Computed properties of Ga2Al4PAs5 (Cm)

The starting structure is that of AlAs (P6_3mc), with 1/3 of the Al replaced by Ga and 1/6 of the As replaced by P in one ordered arrangement.

How was it computed?
We optimised the atoms and lattice with plane-wave PBEsol in VASP, keeping the symmetry. We then ran G0W0@PBE (VASP) on the result. For comparison we relaxed it with the machine-learned potential MACE-MPA-0.

Computing times, on virtual CPUs of a shared server
Method | k-points | One run
PBEsol (VASP) | 6×6×3 | not given
r2SCAN (GPAW) | 6×6×3 | 7.4 min on 4 CPUs
HSE06@PBE (GPAW) | 3×3×2 | 2 min on 2 CPUs
G0W0@PBE (VASP) | 3×3×1 | not given
MACE-MPA-0 | n/a | under 1 s on 1 CPU
One run is the wall time to compute the 12-atom cell from scratch, at fixed geometry with those k-points, plus any analysis of its bands, orbitals and charges, which differs between methods.

The G0W0@PBE gap is rough, as its k-mesh is coarse. The formation energy's elemental references include orthorhombic P.

Where are the atoms?
data_Ga2Al4PAs5
_symmetry_space_group_name_H-M 'Cm'
_symmetry_Int_Tables_number 8
_cell_length_a 14.787
_cell_length_b 3.981
_cell_length_c 9.498
_cell_angle_alpha 90
_cell_angle_beta 105.81
_cell_angle_gamma 90
loop_
_atom_site_label
_atom_site_fract_x
_atom_site_fract_y
_atom_site_fract_z
Al1 0.5542 0 0.1033
Al2 0.9441 0 0.3879
Al3 0.2214 0 0.4465
Al4 0.6078 0 0.7265
P1 0.4851 0 0.8465
Ga1 0.8924 0 0.7812
Ga2 0.2782 0 0.0562
As1 0.4318 0 0.2345
As2 0.8202 0 0.5156
As3 0.0962 0 0.5724
As4 0.7645 0 0.9024
As5 0.1522 0 0.179

What does the calculation predict?
Method | Band gap (eV) | Formation energy (eV/atom) | Volume per atom (Å³) | Bulk modulus (GPa)
PBEsol | 1.04 | −0.400 | 22.41 | n/a
G0W0@PBE | 1.81 | n/a | n/a | n/a
MACE-MPA-0 | n/a | −0.456 | 23.13 | 80

In PBEsol the gap is direct; the valence edge is mainly As p.

What is known of its stability?
At 0 K, MACE-MPA-0 finds no imaginary vibration in a supercell of 24 atoms.